Relaxed structures: Sr2Pt2InSn3

Films of Sr2Pt2InSn3 with (010) faces were cut to different thicknesses. Each has the bulk's composition, and bare surfaces. Indices refer to the conventional cell of the ordered crystal (Cm). The in-plane lattice was held at the bulk's, and all atoms relaxed.

Sr2Pt2InSn3 (Cm), relaxed in PBEsol:
{"group": "Cm", "cell": {"a": 11.419, "b": 4.428, "c": 7.635, "beta": 90.67}, "sites": [["In", "2a", 0.4168, 0, 0.3006], ["Pt", "2a", 0.2771, 0, 0.9969], ["Pt", "2a", 0.3523, 0.5, 0.506], ["Sn", "2a", 0.2126, 0.5, 0.7993], ["Sn", "2a", 0.218, 0.5, 0.202], ["Sn", "2a", 0.417, 0, 0.7006], ["Sr", "2a", 0.0012, 0, 0.0006], ["Sr", "2a", 0.1293, 0, 0.4986]]}

The (010) surface of Sr2Pt2InSn3 (Cm), 4.4 Å film, relaxed in r2SCAN:
16
Lattice="7.7104 0.0051 0 -0.1271 11.7008 0 0 0 15.2139" pbc="T T F"
Sn 2.304 1.045 6.319
In 5.435 1.089 6.259
Sn 1.45 9.077 6.307
Sn 6.034 9.117 6.453
Sr 3.718 4.473 6.715
Sr 7.613 5.747 6.746
Pt 0.048 2.463 6.753
Pt 3.761 7.678 6.808
Pt 3.825 1.827 8.406
Pt -0.015 8.313 8.461
Sr 3.655 10.324 8.498
Sr 7.55 11.597 8.467
Sn 6.098 3.267 8.76
Sn 1.514 3.226 8.907
Sn 2.241 6.895 8.895
In 5.372 6.939 8.955

The (010) surface of Sr2Pt2InSn3 (Cm), 4.4 Å film, relaxed in PBEsol:
16
Lattice="7.6348 0 0 -0.1335 11.418 0 0 0 15.2139" pbc="T T F"
In 5.408 0.938 6.341
Sn 1.446 8.972 6.317
Sn 2.258 0.916 6.363
Sn 5.95 8.994 6.479
Sr 3.671 4.285 6.599
Sr 7.547 5.673 6.606
Pt 0.051 2.414 6.772
Pt 3.709 7.494 6.797
Pt 3.775 1.785 8.417
Pt -0.015 8.123 8.442
Sr 3.605 9.994 8.615
Sr 7.48 11.382 8.608
Sn 6.017 3.285 8.734
Sn 1.513 3.263 8.897
Sn 2.191 6.625 8.851
In 5.342 6.647 8.873

The (010) surface of Sr2Pt2InSn3 (Cm), 6.6 Å film, relaxed in r2SCAN:
24
Lattice="7.7104 0.0051 0 -0.1271 11.7008 0 0 0 17.4277" pbc="T T F"
Sn 1.42 8.99 6.319
Sn 2.266 1.126 6.438
In 5.395 1.164 6.422
Sr 3.804 4.373 6.375
Sr -0.052 5.814 6.376
Sn 6.088 8.997 6.485
Pt 3.757 7.544 6.728
Pt -0.018 2.615 6.782
Pt 3.811 1.956 8.714
Sn 1.583 3.435 8.714
Sn 6.05 3.479 8.714
In 5.402 6.746 8.714
Sn 2.179 6.793 8.714
Pt -0.035 8.28 8.714
Sr 3.656 10.268 8.714
Sr 7.58 11.551 8.714
Pt -0.018 2.615 10.646
Pt 3.757 7.544 10.7
Sn 6.088 8.997 10.943
Sn 2.266 1.126 10.989
In 5.395 1.164 11.005
Sr 3.804 4.373 11.053
Sr -0.052 5.814 11.051
Sn 1.42 8.99 11.109

The (010) surface of Sr2Pt2InSn3 (Cm), 6.6 Å film, relaxed in PBEsol:
24
Lattice="7.6348 0 0 -0.1335 11.418 0 0 0 17.4277" pbc="T T F"
Sn 1.414 8.894 6.311
Sn 2.233 1.001 6.417
Sr 3.771 4.225 6.371
Sr -0.045 5.721 6.379
In 5.35 1.002 6.456
Sn 6.014 8.871 6.493
Pt 3.71 7.392 6.726
Pt -0.023 2.523 6.784
Pt 3.747 1.837 8.714
Sn 1.568 3.374 8.714
Sn 5.975 3.373 8.714
Sn 2.148 6.622 8.714
In 5.343 6.573 8.714
Pt -0.042 8.134 8.714
Sr 3.617 9.978 8.714
Sr -0.123 11.319 8.714
Pt -0.023 2.523 10.643
Pt 3.71 7.392 10.701
Sn 6.014 8.871 10.935
Sn 2.233 1.001 11.011
In 5.35 1.002 10.972
Sr -0.045 5.721 11.049
Sr 3.771 4.225 11.057
Sn 1.414 8.894 11.117

The (010) surface of Sr2Pt2InSn3 (Cm), 8.9 Å film, relaxed in r2SCAN:
32
Lattice="7.7104 0.0051 0 -0.1271 11.7008 0 0 0 19.6416" pbc="T T F"
In 5.322 1.343 6.312
Sn 2.323 1.364 6.323
Sn 1.416 8.791 6.327
Sr 3.823 4.455 6.504
Sr 7.634 5.708 6.511
Sn 6.126 8.828 6.458
Pt 7.657 2.659 6.789
Pt 3.786 7.489 6.787
Sr -0.107 11.579 8.332
Sr 3.69 10.294 8.378
Pt 3.789 1.834 8.782
Sn 1.565 3.407 8.77
Sn 6.051 3.396 8.839
Sn 2.177 6.784 8.805
Pt -0.043 8.381 8.825
In 5.397 6.762 8.871
Sn 2.241 0.934 10.837
In 5.46 0.912 10.77
Pt 0.02 2.531 10.816
Sn 5.987 9.247 10.802
Pt 3.726 7.685 10.86
Sn 1.501 9.258 10.872
Sr 3.753 4.444 11.264
Sr -0.043 5.729 11.31
Pt 3.849 1.638 12.854
Pt 7.593 8.509 12.853
Sr 3.759 10.306 13.138
Sr 7.57 11.559 13.131
Sn 6.189 2.978 13.184
Sn 1.479 2.941 13.315
Sn 2.26 7.215 13.318
In 5.258 7.194 13.329

The (010) surface of Sr2Pt2InSn3 (Cm), 8.9 Å film, relaxed in PBEsol:
32
Lattice="7.6348 0 0 -0.1335 11.418 0 0 0 19.6416" pbc="T T F"
Sn 2.292 1.164 6.345
In 5.301 1.152 6.329
Sn 1.405 8.743 6.327
Sn 6.042 8.757 6.448
Sr 3.776 4.272 6.478
Sr 7.553 5.633 6.48
Pt 3.736 7.347 6.746
Pt 7.597 2.557 6.763
Sr 3.658 10.006 8.473
Sr -0.123 11.351 8.455
Pt 3.743 1.756 8.775
Sn 1.539 3.334 8.751
Sn 5.996 3.303 8.804
Sn 2.161 6.616 8.763
In 5.324 6.593 8.817
Pt -0.051 8.203 8.8
In 5.391 0.884 10.825
Pt 0.016 2.494 10.842
Sn 5.929 9.012 10.838
Sn 2.228 0.907 10.878
Pt 3.676 7.465 10.867
Sn 1.473 9.043 10.89
Sr 3.725 4.297 11.168
Sr -0.057 5.642 11.187
Pt 3.803 1.638 12.896
Pt 7.53 8.266 12.879
Sn 6.109 3.048 13.194
Sr 3.709 9.981 13.163
Sr 7.487 11.342 13.161
Sn 1.471 3.034 13.314
Sn 2.225 6.873 13.297
In 5.234 6.861 13.312

The (010) surface of Sr2Pt2InSn3 (Cm), 11.1 Å film, relaxed in r2SCAN:
40
Lattice="7.7104 0.0051 0 -0.1271 11.7008 0 0 0 21.8554" pbc="T T F"
Sn 2.333 1.249 6.335
In 5.339 1.24 6.307
Sn 1.394 8.919 6.312
Sn 6.108 8.927 6.376
Sr 3.812 4.45 6.509
Sr 7.641 5.724 6.504
Pt -0.021 2.565 6.747
Pt 3.757 7.577 6.694
Sr 3.712 10.255 8.5
Sr -0.126 11.604 8.478
Sn 1.559 3.296 8.75
Sn 2.199 6.897 8.738
Pt 3.805 1.749 8.802
Sn 6.087 3.273 8.774
In 5.358 6.893 8.769
Pt -0.062 8.451 8.782
Sn 2.273 0.914 10.928
In 5.408 0.912 10.928
Pt 0.004 2.563 10.928
Sr 3.808 4.414 10.928
Sr -0.047 5.779 10.928
Pt 3.717 7.635 10.928
Sn 6.039 9.203 10.928
Sn 1.447 9.268 10.928
Pt 3.805 1.749 13.054
Sn 1.559 3.296 13.106
Sn 6.087 3.273 13.081
Sn 2.199 6.897 13.117
In 5.358 6.893 13.087
Pt -0.062 8.451 13.073
Sr 3.712 10.255 13.356
Sr -0.126 11.604 13.377
Pt -0.021 2.565 15.109
Pt 3.757 7.577 15.161
Sr 3.812 4.45 15.347
Sr 7.641 5.724 15.351
Sn 2.333 1.249 15.521
In 5.339 1.24 15.549
Sn 1.394 8.919 15.544
Sn 6.108 8.927 15.48

The (010) surface of Sr2Pt2InSn3 (Cm), 11.1 Å film, relaxed in PBEsol:
40
Lattice="7.6348 0 0 -0.1335 11.418 0 0 0 21.8554" pbc="T T F"
In 5.323 1.052 6.34
Sn 1.397 8.848 6.338
Sn 2.293 1.072 6.364
Sn 6.021 8.835 6.395
Sr 3.768 4.258 6.452
Sr 7.564 5.661 6.453
Pt -0.011 2.49 6.743
Pt 3.712 7.41 6.692
Sr 3.679 9.969 8.589
Sr 7.499 11.367 8.579
Sn 6.022 3.249 8.746
Sn 1.534 3.287 8.737
Sn 2.175 6.667 8.72
In 5.297 6.661 8.742
Pt 3.755 1.722 8.777
Pt -0.068 8.231 8.759
Sn 2.252 0.904 10.928
In 5.344 0.902 10.928
Pt -0.005 2.548 10.928
Sr 3.774 4.263 10.928
Sr -0.06 5.686 10.928
Pt 3.673 7.395 10.928
Sn 1.425 9.037 10.928
Sn 5.976 8.961 10.928
Pt 3.755 1.722 13.079
Sn 6.022 3.249 13.11
Sn 1.534 3.287 13.119
Sn 2.175 6.667 13.135
In 5.297 6.661 13.114
Pt -0.068 8.231 13.096
Sr 3.679 9.969 13.266
Sr 7.499 11.367 13.276
Pt -0.011 2.49 15.113
Pt 3.712 7.41 15.164
Sr 3.768 4.258 15.404
Sr 7.564 5.661 15.402
Sn 2.293 1.072 15.491
In 5.323 1.052 15.515
Sn 1.397 8.848 15.517
Sn 6.021 8.835 15.46
